TaPtAl2 (I4/mmm)

TaPtAl2 was modelled from TaNiAl2 (I4/mmm; itself made from TaAl3 by substitution) by replacing Ni by Pt.

Structure relaxed by PBE in the program VASP. Relaxed separately: the machine-learned potential PET-OMat-S.

Computing times, on virtual CPUs of a shared server
Method | k-points | One run
PBE (VASP) | 10×10×10 | 41 s on 1 CPU
r2SCAN (VASP) | 10×10×10 | 4.9 min on 1 CPU
PET-OMat-S | n/a | under 1 s on 1 CPU
One run is the wall time to compute the 4-atom cell from scratch, at fixed geometry with those k-points, plus any analysis of its bands, orbitals and charges, which differs between methods.

A machine-learned potential finds that this structure, once disturbed, distorts and gains at least 62 meV per atom. The density of states is a broadened average over interpolated bands, and can be 20% or more from the value at the Fermi level itself. The Fermi velocity is from interpolated bands, which at times puts it 10 to 20% too low.

data_TaPtAl2
_symmetry_space_group_name_H-M 'I4/mmm'
_symmetry_Int_Tables_number 139
_cell_length_a 4.023
_cell_length_b 4.023
_cell_length_c 7.877
_cell_angle_alpha 90
_cell_angle_beta 90
_cell_angle_gamma 90
loop_
_atom_site_label
_atom_site_fract_x
_atom_site_fract_y
_atom_site_fract_z
Al1 0 0.5 0.25
Pt1 0 0 0.5
Ta1 0 0 0

At 0 K, PET-OMat-S finds it unstable, with imaginary vibration in a supercell of 32 atoms (down to 75i cm⁻¹).

Formation energy (eV/atom): PBE gives −0.309, PET-OMat-S gives −0.311
Volume per atom (Å³): PBE gives 15.94, PET-OMat-S gives 15.95
Bulk modulus (GPa): PET-OMat-S gives 164
Density of states at E_F (states/eV per atom): PBE gives 0.59
Mean Fermi velocity (10⁵ m/s): PBE gives 3.4

It has no band gap in PBE, and the states at the Fermi level are mainly Ta d. The force field EAM has no result, as it relaxes the parent to another structure.